Computed properties of Cd2Mg5S7 (R3m)

This crystal was built from Cd2Zn5S7 (R3m; itself made from ZnS by substitution) by replacing Zn by Mg.

Structure relaxed by r2SCAN in the program VASP. Also run on that structure: the hybrid HSE06 (VASP). Relaxed separately: PBEsol (VASP).

Computing times, on virtual CPUs of a shared Intel Xeon server
Method | k-points | One run
r2SCAN (VASP) | 10×10×10 | 8.2 min on 16 CPUs
PBEsol (VASP) | 10×10×10 | 3.2 min on 8 CPUs
HSE06 (VASP) | 4×4×4 | 10 min on 16 CPUs
One run is the wall time to compute the 14-atom cell from scratch, at fixed geometry with those k-points, plus any analysis of its bands, orbitals and charges, which differs between methods. Semilocal runs correct the energies, forces and stresses of HSE06 (VASP) for a coarse k-mesh, and a single run's time leaves them out.

The formation energy's elemental references include the S8 molecule. The HSE06 k-mesh is coarse, which can put its gap about 0.1 eV off.

The crystal is trigonal (R3m). Its primitive cell in extended XYZ format, in Å:
14
Lattice="-4.0548 0 0 2.0274 -3.5115 0 2.0274 1.1705 23.0135" pbc="T T T"
S 0 0 2.524
S 0 -2.341 5.721
S -2.027 -1.171 9.208
S 0 -2.341 12.404
S 2.027 -1.171 15.612
S 0 -2.341 18.826
S 0 0 22.046
Mg 0 -2.341 3.274
Mg 0 -2.341 9.958
Mg 2.027 -1.171 13.166
Mg 0 -2.341 16.372
Mg 0 0 19.598
Cd 0 -2.341 22.985
Cd -2.027 -1.171 6.661

Mg has 4 S at 2.45 to 2.47 Å; Cd has 4 S at 2.52 to 2.55 Å.

Property | r2SCAN | HSE06 | PBEsol
Band gap (eV) | 2.63 | 3.18 | 2.06
Formation energy (eV/atom) | −1.408 | n/a | −1.188
Volume per atom (Å³) | 23.41 | n/a | 23.18
Harmonic-mean electron mass (m_e) | 0.286 | n/a | 0.238
Harmonic-mean hole mass (m_e) | 0.68 | n/a | 0.61

In r2SCAN the gap is direct; the valence edge is mainly S p; the conduction edge is mainly S s and Cd s.

At 0 K, the machine-learned potential PET-OMat-S finds no imaginary vibration in a supercell of 56 atoms.